Crystal record: TiW2Se4Te2 (P3m1)

This crystal was modelled from NbW2Se4Te2 (P3m1) by replacing Nb by Ti.

Method
Structure relaxed by r2SCAN+rVV10 in a DFT program. Also run on that structure: the hybrid HSE06. Relaxed separately: rVV10.

Computing times, on virtual CPUs of a shared AMD EPYC server
Method | k-points | One run
r2SCAN+rVV10 | 11×11×2 | 1.9 min on 1 CPU
rVV10 | 11×11×2 | 89 s on 1 CPU
r2SCAN | 11×11×2 | 90 s on 1 CPU
HSE06 | 10×10×2 | 2.5 min on 8 CPUs
PBEsol+DMFT (w2dynamics) | 12×12×2 | not given
One run is the wall time to compute the 9-atom cell from scratch, at fixed geometry with those k-points, plus any analysis of its bands, orbitals and charges, which differs between methods. DMFT's k-points and times are for primitive cells, which can have fewer atoms, and one run covers its bands and all the iterations of its loop.

A machine-learned potential finds that this structure, once disturbed, distorts and gains at least 11 meV per atom. HSE06 tends to make a metal's bands too wide and its moments too large, so a GGA is often nearer to measurement. The density of states is a broadened average over interpolated bands, and can be 20% or more from the value at the Fermi level itself.

Structure
The crystal is trigonal (P3m1). Its primitive cell in POSCAR format:
TiW2Se4Te2
1.0
3.3985 0 0
-1.6993 2.9432 0
0 0 20.8729
Se Ti Te W
4 1 2 2
Direct
0 0 0.5907
0 0 0.747
0.3333 0.6667 0.2799
0.3333 0.6667 0.4362
0 0 0.9993
0.3333 0.6667 0.0903
0.3333 0.6667 0.9087
0 0 0.358
0.3333 0.6667 0.6688

Properties
Method | Formation energy (eV/atom) | Volume per atom (Å³) | Density of states at E_F (states/eV per atom)
r2SCAN+rVV10 | −0.561 | 23.20 | 0.30
HSE06 | n/a | n/a | 0.19
rVV10 | −0.412 | 23.85 | 0.42

It has no band gap in r2SCAN+rVV10, and the states at the Fermi level are mainly Ti d and Te p. It has none in HSE06 either. Dynamical mean-field theory (PBEsol+DMFT in w2dynamics; U = 3.7 eV and J = 0.57 eV on Ti d; a static U of 3 eV on Se p and 2 eV on Te p) describes the paramagnet at 600 K. Such results depend on U and J, and some true Mott insulators stay metals. The paramagnet is a Fermi liquid. It has a mass enhancement of 1.1 and no large unscreened d moment.